Crystal record: Na2CoF5 (C2/c)

The starting structure is that of Li2FeF5 (C2/c), with Fe replaced by Co, and Li replaced by Na.

VASP relaxed the atoms and the lattice in PBE+U, with PBE PAW potentials (F, Na_pv, Co), a 520 eV cutoff, Gaussian smearing of 0.05 eV, U = 3.32 eV on Co d and 5×5×3 k-points along the computed cell's own vectors. r2SCAN was run once at that geometry, with no U, from the same starting spins. The spins are collinear and spin–orbit coupling is left out, so no moment has an orbital part. An atom's moment is the part within a sphere round it, so the atoms' moments needn't add up to the cell's. In a test, such moments on V to Ni lay typically 0.2 to 0.4 μB from measured ordered moments. In a test, a search of spin orders like the one below ended with antiparallel spins for three in four known antiferromagnets, and with parallel ones for seven in eight ferromagnets.

Computing times, on virtual CPUs of a shared Intel Xeon server
Method | k-points | Work | Runs | Total CPU time
PBE+U (VASP) | 5×5×3 | 1 cell of 16 atoms, relaxed | 28 | 10 h
r2SCAN (VASP) | 5×5×3 | 1 cell of 16 atoms, fixed geometry | 1 | 97 min
A total includes any relaxation, mostly from another method's geometry, and further runs for band edges, spin states, other properties or references, whose cells and meshes can differ.

The PBE+U formation energy is against the pure elements, each relaxed by the same method but with no U on Co. It includes the fitted corrections of Wang et al. (2021) that the Materials Project uses: −0.462 eV for each F and −1.638 eV for each Co. In a test on known compounds, such values lay typically 0.05 eV per atom from measured enthalpies, and over 0.18 in one case of ten. It doesn't show whether the crystal is stable against other compounds.

Property | Method and value
Net spin moment of the 16-atom cell | PBE+U gives 0.00 μB, r2SCAN gives 0.00 μB
Formation energy | PBE+U gives −2.657 eV/atom
Volume | PBE+U gives 13.68 Å³ per atom

In PBE+U the state given has antiparallel spins that cancel, and a gap at the computed k-points. Its spins started with sizes of 4 μB on Co. The crystal was first relaxed from a start with parallel spins, and one other pattern of signs was then tried at that geometry. That lay 17 meV per atom of Co below the first state, so it was relaxed in its turn and is the one given. The first had parallel spins, with a net moment of 8.00 μB for this cell. An order that wasn't tried may lie lower. The same was done from low starting moments on Co, which ended 59 meV per atom higher, with no moment on Co. The relaxation kept the symmetry of the atoms and their starting spins. Any distortions of under 0.02 Å were then averaged out.

The crystal is monoclinic (C2/c). Its 16-atom cell in fractional coordinates:
a, b, c = 6.392, 6.392, 7.526 Å; α, β, γ = 111.16°, 111.16°, 50.97°
F 0.2307 0.6221 0.0343
F 0.6221 0.2307 0.5343
F 0.9675 0.7108 0.3706
F 0.2892 0.0325 0.1294
F 0.7108 0.9675 0.8706
F 0.0325 0.2892 0.6294
F 0.3779 0.7693 0.4657
F 0.855 0.145 0.25
F 0.7693 0.3779 0.9657
F 0.145 0.855 0.75
Na 0.3594 0.3668 0.2448
Na 0.3668 0.3594 0.7448
Na 0.6332 0.6406 0.2552
Na 0.6406 0.6332 0.7552
Co 0 0 0.5
Co 0 0 0

Spin moments in μB, in the same order of atoms:
PBE+U: −0.10 0.10 0.15 −0.15 −0.15 0.15 0.10 0.00 −0.10 0.00 0.00 0.00 0.00 0.00 3.26 −3.26
r2SCAN: −0.10 0.10 0.17 −0.17 −0.17 0.17 0.10 0.00 −0.10 0.00 0.00 0.00 0.00 0.00 3.23 −3.23